MgCd2ZnS2O2 (Pm)

This crystal was modelled from MgCd2ZnO4 (Pm; itself made from ZnO by substitution) by replacing 50% of the O by S in an ordered pattern.

Method
Structure relaxed by HSE06 in our DFT code. Also run on that structure: PBEsol+U (Quantum ESPRESSO; U = 7 eV on Zn 3d with ortho-atomic projectors). Relaxed separately: r2SCAN (our DFT code).

Computing times, on virtual CPUs of a shared AMD EPYC server
Method | k-points | One run
HSE06 (our DFT code) | 3×5×3 | 1.7 min on 1 CPU
r2SCAN (our DFT code) | 5×8×4 | 92 s on 1 CPU
PBEsol+U (Quantum ESPRESSO) | 5×8×4 | not given
TPSS (VASP) | 5×8×4 | not given
rMS-RPBEl (VASP) | 5×8×4 | not given
PBE0-1/3 (our DFT code) | 3×5×3 | 1.7 min on 1 CPU
One run is the wall time to compute the 8-atom cell from scratch, at fixed geometry with those k-points, plus any analysis of its bands, orbitals and charges, which differs between methods. Semilocal runs correct the energies, forces and stresses of HSE06 (our DFT code) and PBE0-1/3 (our DFT code) for a coarse k-mesh, and a single run's time leaves them out.

The formation energy's elemental references include the S8 molecule. The HSE06 k-mesh is coarse, which can put its gap about 0.05 eV off.

Structure
data_MgCd2ZnS2O2
_symmetry_space_group_name_H-M 'Pm'
_symmetry_Int_Tables_number 6
_cell_length_a 5.811
_cell_length_b 3.837
_cell_length_c 6.482
_cell_angle_alpha 90
_cell_angle_beta 90.32
_cell_angle_gamma 90
loop_
_atom_site_label
_atom_site_fract_x
_atom_site_fract_y
_atom_site_fract_z
S1 0.0999 0 0.1994
O1 0.6302 0.5 0.3564
O2 0.1287 0.5 0.6437
S2 0.6007 0 0.8097
Mg1 0.4636 0.5 0.6163
Zn1 0.9693 0.5 0.3748
Cd1 0.5456 0 0.1947
Cd2 0.0408 0 0.8051

Properties
Band gap (eV): HSE06 gives 2.28, r2SCAN gives 1.61, PBEsol+U gives 1.07
Formation energy (eV/atom): HSE06 gives −1.287, r2SCAN gives −1.384
Volume per atom (Å³): HSE06 gives 18.07, r2SCAN gives 17.98
Harmonic-mean electron mass (m_e): r2SCAN gives 0.199
Harmonic-mean hole mass (m_e): r2SCAN gives 0.56

In HSE06 the gap is direct. PBE0-1/3 typically makes a semiconductor's gap 1.1 eV too wide. The hybrid PBE0-1/3 in our DFT code disagrees on the band gap, giving 3.63 eV.

Stability
At 0 K, HSE06 finds no imaginary vibration at the zone centre. Its HSE06 energy of mixing from MgCd2ZnO4 and MgCd2ZnS4 in the Pm structure is +7 meV/atom.